RuCu5 (C2/m)

The starting structure is that of RuAl2 (I4/mmm), with Al replaced by Cu and half of the Ru replaced by Cu in one ordered arrangement.

How was it computed?
We optimised the atoms and lattice with plane-wave r2SCAN in our DFT code, keeping the symmetry. We then ran the hybrid HSE06 (our DFT code) on the result. For comparison we relaxed it with PBEsol (our DFT code) and the machine-learned potential PET-OMAD-S.

Computing times, on virtual CPUs of a shared AMD EPYC server
Method | k-points | One run
r2SCAN (our DFT code) | 15×15×15 | 3.4 min on 2 CPUs
r2SCAN (VASP) | 15×15×15 | not given
PBEsol (our DFT code) | 15×15×15 | 1.9 min on 2 CPUs
r2SCAN+SOC (our DFT code) | 15×15×15 | 1.7 min on 8 CPUs
rMS-RPBEl (VASP) | 15×15×15 | not given
HSE06 (our DFT code) | 14×14×14 | 81 s on 16 CPUs
PET-OMAD-S | n/a | under 1 s on 1 CPU
One run is the wall time to compute the 6-atom cell from scratch, at fixed geometry with those k-points, plus any analysis of its bands, orbitals and charges, which differs between methods.

HSE06 tends to make a metal's bands too wide and its moments too large, so a GGA is often nearer to measurement. The density of states is a broadened average over interpolated bands, and can be 20% or more from the value at the Fermi level itself.

What does the calculation predict?
Formation energy (eV/atom): r2SCAN gives 0.132, PBEsol gives 0.138, PET-OMAD-S gives 0.137
Volume per atom (Å³): r2SCAN gives 11.90, PBEsol gives 11.76, PET-OMAD-S gives 11.77
Bulk modulus (GPa): PBEsol gives 192, PET-OMAD-S gives 175
Density of states at E_F (states/eV per atom): r2SCAN gives 0.45, HSE06 gives 0.28, PBEsol gives 0.49
Shear modulus (GPa): PBEsol gives 68, PET-OMAD-S gives 62
Debye temperature from elasticity (K): PBEsol gives 386, PET-OMAD-S gives 369
Highest phonon at Γ (cm⁻¹): PBEsol gives 267, PET-OMAD-S gives 259

It has no band gap in r2SCAN, and the states at the Fermi level are mainly Ru d and Cu d. It has none in HSE06 either.

What is known of its stability?
At 0 K, PBEsol finds no imaginary vibration at the zone centre. In r2SCAN it is unstable against its elements.

Where are the atoms?
The crystal is monoclinic, C2/m (No. 12), with a = 8.557 Å, b = 2.501 Å, c = 7.390 Å, β = 115.5°. Its sites are Cu 4i (0.332, 0, 0.661), 4i (0.334, 0, 0.173), 2c (0, 0, 1/2); Ru 2a (0, 0, 0).